Relaxed structures: Ti3AgS6

One point defect at a time was put into Ti3AgS6: Ag-on-Ti antisite (site 1 of 2); Ti interstitial. The perfect cell has 40 atoms. Its lattice was held, and the atoms relaxed.

Ti3AgS6 (P-31c), relaxed in r2SCAN+SOC:
{"group": "P-31c", "cell": {"a": 5.951, "c": 12.774}, "sites": [["Ag", "2c", "1/3", "2/3", 0.25], ["S", "12i", 0.0032, 0.3329, 0.6113], ["Ti", "2b", 0, 0, 0], ["Ti", "4f", "1/3", "2/3", 0.5018]]}

A neutral Ag-on-Ti antisite (site 1 of 2) in Ti3AgS6 (P-31c), 40-atom cell, relaxed in r2SCAN:
{"group": "P-3", "cell": {"a": 5.951, "c": 25.565}, "sites": [["Ag", "1a", 0, 0, 0], ["Ag", "2d", "1/3", "2/3", 0.1257], ["Ag", "2d", "1/3", "2/3", 0.6243], ["S", "6g", 0.0018, 0.3326, 0.8041], ["S", "6g", 0.0028, 0.3324, 0.3068], ["S", "6g", 0.0036, 0.6706, 0.4445], ["S", "6g", 0.0044, 0.6506, 0.9428], ["Ti", "1b", 0, 0, 0.5], ["Ti", "2c", 0, 0, 0.251], ["Ti", "2d", "1/3", "2/3", 0.0016], ["Ti", "2d", "1/3", "2/3", 0.2527], ["Ti", "2d", "1/3", "2/3", 0.499], ["Ti", "2d", "1/3", "2/3", 0.7502]]}

A neutral Ag-on-Ti antisite (site 1 of 2) in Ti3AgS6 (P-31c), 40-atom cell, relaxed in PBEsol:
{"group": "P-3", "cell": {"a": 5.846, "c": 24.987}, "sites": [["Ag", "1a", 0, 0, 0], ["Ag", "2d", "1/3", "2/3", 0.1265], ["Ag", "2d", "1/3", "2/3", 0.6241], ["S", "6g", 0.0055, 0.3335, 0.8055], ["S", "6g", 0.0067, 0.3334, 0.309], ["S", "6g", 0.0073, 0.6734, 0.4427], ["S", "6g", 0.011, 0.6554, 0.941], ["Ti", "1b", 0, 0, 0.5], ["Ti", "2c", 0, 0, 0.2516], ["Ti", "2d", "1/3", "2/3", 0.0051], ["Ti", "2d", "1/3", "2/3", 0.252], ["Ti", "2d", "1/3", "2/3", 0.5], ["Ti", "2d", "1/3", "2/3", 0.7486]]}

A neutral Ag-on-Ti antisite (site 1 of 2) in Ti3AgS6 (P-31c), 40-atom cell, relaxed in r2SCAN+SOC:
{"group": "P-3", "cell": {"a": 5.951, "c": 25.548}, "sites": [["Ag", "1a", 0, 0, 0], ["Ag", "2d", "1/3", "2/3", 0.1258], ["Ag", "2d", "1/3", "2/3", 0.6243], ["S", "6g", 0.0018, 0.3326, 0.8042], ["S", "6g", 0.0028, 0.3324, 0.3069], ["S", "6g", 0.0036, 0.6706, 0.4444], ["S", "6g", 0.0039, 0.6505, 0.9427], ["Ti", "1b", 0, 0, 0.5], ["Ti", "2c", 0, 0, 0.251], ["Ti", "2d", "1/3", "2/3", 0.001], ["Ti", "2d", "1/3", "2/3", 0.2527], ["Ti", "2d", "1/3", "2/3", 0.499], ["Ti", "2d", "1/3", "2/3", 0.7502]]}

A neutral Ti interstitial in Ti3AgS6 (P-31c), 40-atom cell, relaxed in r2SCAN:
{"group": "P312", "cell": {"a": 5.951, "c": 25.565}, "sites": [["Ag", "1c", "1/3", "2/3", 0], ["Ag", "1d", "1/3", "2/3", 0.5], ["Ag", "2i", "2/3", "1/3", 0.2461], ["S", "6l", 0.0018, 0.3326, 0.6826], ["S", "6l", 0.0054, 0.3354, 0.1751], ["S", "6l", 0.3327, 0.0017, 0.4288], ["S", "6l", 0.3335, 0.0137, 0.9382], ["Ti", "1a", 0, 0, 0], ["Ti", "2g", 0, 0, 0.1193], ["Ti", "2g", 0, 0, 0.3731], ["Ti", "2h", "1/3", "2/3", 0.1209], ["Ti", "2h", "1/3", "2/3", 0.372], ["Ti", "2i", "2/3", "1/3", 0.1205], ["Ti", "2i", "2/3", "1/3", 0.3741]]}

A neutral Ti interstitial in Ti3AgS6 (P-31c), 40-atom cell, relaxed in PBEsol:
{"group": "P312", "cell": {"a": 5.846, "c": 24.987}, "sites": [["Ag", "1c", "1/3", "2/3", 0], ["Ag", "1d", "1/3", "2/3", 0.5], ["Ag", "2i", "2/3", "1/3", 0.2475], ["S", "6l", 0.0057, 0.3335, 0.6837], ["S", "6l", 0.0091, 0.336, 0.1793], ["S", "6l", 0.3336, 0.0055, 0.4313], ["S", "6l", 0.3353, 0.0171, 0.9375], ["Ti", "1a", 0, 0, 0], ["Ti", "2g", 0, 0, 0.1224], ["Ti", "2g", 0, 0, 0.3739], ["Ti", "2h", "1/3", "2/3", 0.1221], ["Ti", "2h", "1/3", "2/3", 0.3737], ["Ti", "2i", "2/3", "1/3", 0.1232], ["Ti", "2i", "2/3", "1/3", 0.3739]]}

A neutral Ti interstitial in Ti3AgS6 (P-31c), 40-atom cell, relaxed in r2SCAN+SOC:
{"group": "P312", "cell": {"a": 5.951, "c": 25.548}, "sites": [["Ag", "1c", "1/3", "2/3", 0], ["Ag", "1d", "1/3", "2/3", 0.5], ["Ag", "2i", "2/3", "1/3", 0.2461], ["S", "6l", 0.0018, 0.3326, 0.6827], ["S", "6l", 0.0054, 0.3355, 0.1752], ["S", "6l", 0.3326, 0.0018, 0.4288], ["S", "6l", 0.3335, 0.0137, 0.9382], ["Ti", "1a", 0, 0, 0], ["Ti", "2g", 0, 0, 0.1194], ["Ti", "2g", 0, 0, 0.3731], ["Ti", "2h", "1/3", "2/3", 0.121], ["Ti", "2h", "1/3", "2/3", 0.372], ["Ti", "2i", "2/3", "1/3", 0.1206], ["Ti", "2i", "2/3", "1/3", 0.3741]]}
